Relaxed structures: Ca2Nb2O7

In Ca2Nb2O7, one Nb atom in 8 was replaced by K, Rh or Ba. All runs used one cell of 44 atoms, in which the atoms and the lattice relaxed.

K substituting for Nb in Ca2Nb2O7 (Fd-3m), 1 in 8, spin-polarized, relaxed in r2SCAN:
{"group": "P2/m", "cell": {"a": 7.434, "b": 7.478, "c": 10.546, "beta": 91.03}, "sites": [["Ca", "1a", 0, 0, 0], ["Ca", "1d", 0.5, 0, 0], ["Ca", "1f", 0, 0.5, 0.5], ["Ca", "1h", 0.5, 0.5, 0.5], ["Ca", "4o", 0.2575, 0.2582, 0.7618], ["K", "1g", 0.5, 0, 0.5], ["Nb", "1b", 0, 0.5, 0], ["Nb", "1c", 0, 0, 0.5], ["Nb", "1e", 0.5, 0.5, 0], ["Nb", "4o", 0.2645, 0.2525, 0.2544], ["O", "2m", 0.1992, 0, 0.6304], ["O", "2m", 0.2489, 0, 0.8785], ["O", "2m", 0.2595, 0, 0.1919], ["O", "2n", 0.2087, 0.5, 0.3093], ["O", "2n", 0.2312, 0.5, 0.6272], ["O", "2n", 0.248, 0.5, 0.9275], ["O", "4o", 0.0595, 0.3049, 0.1231], ["O", "4o", 0.113, 0.1876, 0.3981], ["O", "4o", 0.4391, 0.3037, 0.1146], ["O", "4o", 0.4733, 0.2641, 0.3538]]}

K substituting for Nb in Ca2Nb2O7 (Fd-3m), 1 in 8, spin-polarized, relaxed in PBEsol:
{"group": "P2/m", "cell": {"a": 7.407, "b": 7.448, "c": 10.513, "beta": 91.08}, "sites": [["Ca", "1a", 0, 0, 0], ["Ca", "1d", 0.5, 0, 0], ["Ca", "1f", 0, 0.5, 0.5], ["Ca", "1h", 0.5, 0.5, 0.5], ["Ca", "4o", 0.2549, 0.2575, 0.7596], ["K", "1g", 0.5, 0, 0.5], ["Nb", "1b", 0, 0.5, 0], ["Nb", "1c", 0, 0, 0.5], ["Nb", "1e", 0.5, 0.5, 0], ["Nb", "4o", 0.2647, 0.2517, 0.2537], ["O", "2m", 0.198, 0, 0.6274], ["O", "2m", 0.2497, 0, 0.8797], ["O", "2m", 0.2574, 0, 0.1901], ["O", "2n", 0.2113, 0.5, 0.3068], ["O", "2n", 0.232, 0.5, 0.6258], ["O", "2n", 0.2478, 0.5, 0.9276], ["O", "4o", 0.0591, 0.3046, 0.1231], ["O", "4o", 0.1115, 0.1886, 0.3966], ["O", "4o", 0.4401, 0.3032, 0.115], ["O", "4o", 0.4738, 0.2615, 0.3545]]}

Rh substituting for Nb in Ca2Nb2O7 (Fd-3m), 1 in 8, spin-polarized, relaxed in r2SCAN:
{"group": "P2/m", "cell": {"a": 7.333, "b": 7.378, "c": 10.402, "beta": 90.31}, "sites": [["Ca", "1a", 0, 0, 0], ["Ca", "1d", 0.5, 0, 0], ["Ca", "1f", 0, 0.5, 0.5], ["Ca", "1h", 0.5, 0.5, 0.5], ["Ca", "4o", 0.2488, 0.2504, 0.7495], ["Nb", "1b", 0, 0.5, 0], ["Nb", "1c", 0, 0, 0.5], ["Nb", "1e", 0.5, 0.5, 0], ["Nb", "4o", 0.2539, 0.2485, 0.2522], ["O", "2m", 0.2485, 0, 0.1804], ["O", "2m", 0.2498, 0, 0.874], ["O", "2m", 0.2551, 0, 0.5671], ["O", "2n", 0.2499, 0.5, 0.6254], ["O", "2n", 0.2505, 0.5, 0.9308], ["O", "2n", 0.2507, 0.5, 0.3185], ["O", "4o", 0.054, 0.1923, 0.3743], ["O", "4o", 0.0574, 0.307, 0.1252], ["O", "4o", 0.4436, 0.1934, 0.3765], ["O", "4o", 0.4443, 0.3068, 0.1255], ["Rh", "1g", 0.5, 0, 0.5]]}

Rh substituting for Nb in Ca2Nb2O7 (Fd-3m), 1 in 8, spin-polarized, relaxed in PBEsol:
{"group": "P2/m", "cell": {"a": 7.308, "b": 7.352, "c": 10.367, "beta": 90.36}, "sites": [["Ca", "1a", 0, 0, 0], ["Ca", "1d", 0.5, 0, 0], ["Ca", "1f", 0, 0.5, 0.5], ["Ca", "1h", 0.5, 0.5, 0.5], ["Ca", "4o", 0.2481, 0.25, 0.7499], ["Nb", "1b", 0, 0.5, 0], ["Nb", "1c", 0, 0, 0.5], ["Nb", "1e", 0.5, 0.5, 0], ["Nb", "4o", 0.254, 0.2484, 0.2524], ["O", "2m", 0.2483, 0, 0.18], ["O", "2m", 0.2499, 0, 0.874], ["O", "2m", 0.2545, 0, 0.567], ["O", "2n", 0.2503, 0.5, 0.6254], ["O", "2n", 0.2503, 0.5, 0.9303], ["O", "2n", 0.2513, 0.5, 0.319], ["O", "4o", 0.0532, 0.1929, 0.374], ["O", "4o", 0.0573, 0.3066, 0.1252], ["O", "4o", 0.4437, 0.1928, 0.3769], ["O", "4o", 0.4446, 0.3066, 0.1255], ["Rh", "1g", 0.5, 0, 0.5]]}

Ba substituting for Nb in Ca2Nb2O7 (Fd-3m), 1 in 8, spin-polarized, relaxed in r2SCAN:
{"group": "P2/m", "cell": {"a": 7.452, "b": 7.484, "c": 10.567, "beta": 90.82}, "sites": [["Ba", "1g", 0.5, 0, 0.5], ["Ca", "1a", 0, 0, 0], ["Ca", "1d", 0.5, 0, 0], ["Ca", "1f", 0, 0.5, 0.5], ["Ca", "1h", 0.5, 0.5, 0.5], ["Ca", "4o", 0.253, 0.2626, 0.7617], ["Nb", "1b", 0, 0.5, 0], ["Nb", "1c", 0, 0, 0.5], ["Nb", "1e", 0.5, 0.5, 0], ["Nb", "4o", 0.2627, 0.2566, 0.2533], ["O", "2m", 0.1951, 0, 0.6329], ["O", "2m", 0.2494, 0, 0.8778], ["O", "2m", 0.259, 0, 0.1945], ["O", "2n", 0.2085, 0.5, 0.3102], ["O", "2n", 0.2288, 0.5, 0.6249], ["O", "2n", 0.248, 0.5, 0.9272], ["O", "4o", 0.0587, 0.3045, 0.1229], ["O", "4o", 0.1222, 0.1855, 0.4017], ["O", "4o", 0.4369, 0.3038, 0.1133], ["O", "4o", 0.4762, 0.2638, 0.3505]]}

Ba substituting for Nb in Ca2Nb2O7 (Fd-3m), 1 in 8, spin-polarized, relaxed in PBEsol:
{"group": "P2/m", "cell": {"a": 7.399, "b": 7.445, "c": 10.576, "beta": 90.86}, "sites": [["Ba", "1g", 0.5, 0, 0.5], ["Ca", "1a", 0, 0, 0], ["Ca", "1d", 0.5, 0, 0], ["Ca", "1f", 0, 0.5, 0.5], ["Ca", "1h", 0.5, 0.5, 0.5], ["Ca", "4o", 0.2511, 0.2574, 0.7622], ["Nb", "1b", 0, 0.5, 0], ["Nb", "1c", 0, 0, 0.5], ["Nb", "1e", 0.5, 0.5, 0], ["Nb", "4o", 0.2622, 0.2562, 0.2527], ["O", "2m", 0.1973, 0, 0.6268], ["O", "2m", 0.251, 0, 0.8828], ["O", "2m", 0.2586, 0, 0.1965], ["O", "2n", 0.2086, 0.5, 0.3106], ["O", "2n", 0.2302, 0.5, 0.6275], ["O", "2n", 0.2475, 0.5, 0.928], ["O", "4o", 0.0594, 0.3044, 0.1229], ["O", "4o", 0.1187, 0.1868, 0.3987], ["O", "4o", 0.4385, 0.3037, 0.1144], ["O", "4o", 0.4778, 0.2629, 0.3518]]}
